Relaxed structures: InB2PAs2

In InB2PAs2, one B atom in 8 (next to 4 As) was replaced by C, Si or Zn. All runs used one cell of 24 atoms, in which the atoms and the lattice relaxed.

C substituting for B (next to 4 As) in InB2PAs2 (P3m1), 1 in 8, relaxed in r2SCAN (VASP):
{"group": "P3m1", "cell": {"a": 7.25, "c": 9.139}, "sites": [["As", "1a", 0, 0, 0.6635], ["As", "1b", "1/3", "2/3", 0.3686], ["As", "3d", 0.0001, 0.5001, 0.6663], ["As", "3d", 0.3365, 0.1683, 0.3717], ["B", "1c", "2/3", "1/3", 0.7392], ["B", "3d", 0.1668, 0.3336, 0.7372], ["B", "3d", 0.5007, 0.0014, 0.4407], ["C", "1a", 0, 0, 0.4426], ["In", "1b", "1/3", "2/3", 0.0812], ["In", "3d", 0.3335, 0.1668, 0.0855], ["P", "1c", "2/3", "1/3", 0.9514], ["P", "3d", 0.1655, 0.331, 0.9498]]}

C substituting for B (next to 4 As) in InB2PAs2 (P3m1), 1 in 8, relaxed in PBEsol (VASP):
{"group": "P3m1", "cell": {"a": 7.171, "c": 9.17}, "sites": [["As", "1a", 0, 0, 0.6644], ["As", "1b", "1/3", "2/3", 0.3695], ["As", "3d", 0.0004, 0.5002, 0.6654], ["As", "3d", 0.3348, 0.1674, 0.3731], ["B", "1c", "2/3", "1/3", 0.7361], ["B", "3d", 0.1667, 0.3333, 0.7367], ["B", "3d", 0.5005, 0.001, 0.4401], ["C", "1a", 0, 0, 0.4449], ["In", "1b", "1/3", "2/3", 0.0832], ["In", "3d", 0.3356, 0.1678, 0.0883], ["P", "1c", "2/3", "1/3", 0.9469], ["P", "3d", 0.1649, 0.3298, 0.948]]}

Si substituting for B (next to 4 As) in InB2PAs2 (P3m1), 1 in 8, relaxed in r2SCAN (VASP):
{"group": "P3m1", "cell": {"a": 7.366, "c": 9.23}, "sites": [["As", "1a", 0, 0, 0.684], ["As", "1b", "1/3", "2/3", 0.373], ["As", "3d", 0.3626, 0.1813, 0.3631], ["As", "3d", 0.5003, 0.0007, 0.6672], ["B", "1c", "2/3", "1/3", 0.737], ["B", "3d", 0.1692, 0.3384, 0.7428], ["B", "3d", 0.501, 0.002, 0.4422], ["In", "1b", "1/3", "2/3", 0.0894], ["In", "3d", 0.3357, 0.1678, 0.0772], ["P", "1c", "2/3", "1/3", 0.9464], ["P", "3d", 0.1692, 0.3383, 0.9538], ["Si", "1a", 0, 0, 0.4317]]}

Si substituting for B (next to 4 As) in InB2PAs2 (P3m1), 1 in 8, relaxed in PBEsol (VASP):
{"group": "P3m1", "cell": {"a": 7.322, "c": 9.209}, "sites": [["As", "1a", 0, 0, 0.6858], ["As", "1b", "1/3", "2/3", 0.3739], ["As", "3d", 0.3642, 0.1821, 0.3629], ["As", "3d", 0.5003, 0.0006, 0.6673], ["B", "1c", "2/3", "1/3", 0.7357], ["B", "3d", 0.1692, 0.3385, 0.7423], ["B", "3d", 0.5005, 0.0011, 0.4419], ["In", "1b", "1/3", "2/3", 0.0908], ["In", "3d", 0.3358, 0.1679, 0.0777], ["P", "1c", "2/3", "1/3", 0.9452], ["P", "3d", 0.1695, 0.3389, 0.9533], ["Si", "1a", 0, 0, 0.432]]}

Zn substituting for B (next to 4 As) in InB2PAs2 (P3m1), 1 in 8, relaxed in r2SCAN (VASP):
{"group": "P3m1", "cell": {"a": 7.318, "c": 9.283}, "sites": [["As", "1a", 0, 0, 0.6837], ["As", "1b", "1/3", "2/3", 0.373], ["As", "3d", 0.3557, 0.1778, 0.3637], ["As", "3d", 0.5007, 0.0014, 0.6639], ["B", "1c", "2/3", "1/3", 0.7337], ["B", "3d", 0.1665, 0.3331, 0.7452], ["B", "3d", 0.5045, 0.0089, 0.4373], ["In", "1b", "1/3", "2/3", 0.0937], ["In", "3d", 0.3412, 0.1706, 0.0836], ["P", "1c", "2/3", "1/3", 0.94], ["P", "3d", 0.1689, 0.3378, 0.9543], ["Zn", "1a", 0, 0, 0.432]]}

Zn substituting for B (next to 4 As) in InB2PAs2 (P3m1), 1 in 8, relaxed in PBEsol (VASP):
{"group": "P3m1", "cell": {"a": 7.27, "c": 9.27}, "sites": [["As", "1a", 0, 0, 0.6847], ["As", "1b", "1/3", "2/3", 0.3742], ["As", "3d", 0.3557, 0.1778, 0.3643], ["As", "3d", 0.5005, 0.0009, 0.6638], ["B", "1c", "2/3", "1/3", 0.7322], ["B", "3d", 0.167, 0.3341, 0.7445], ["B", "3d", 0.5038, 0.0077, 0.4371], ["In", "1b", "1/3", "2/3", 0.0952], ["In", "3d", 0.3416, 0.1708, 0.0842], ["P", "1c", "2/3", "1/3", 0.9385], ["P", "3d", 0.1692, 0.3384, 0.9535], ["Zn", "1a", 0, 0, 0.4329]]}
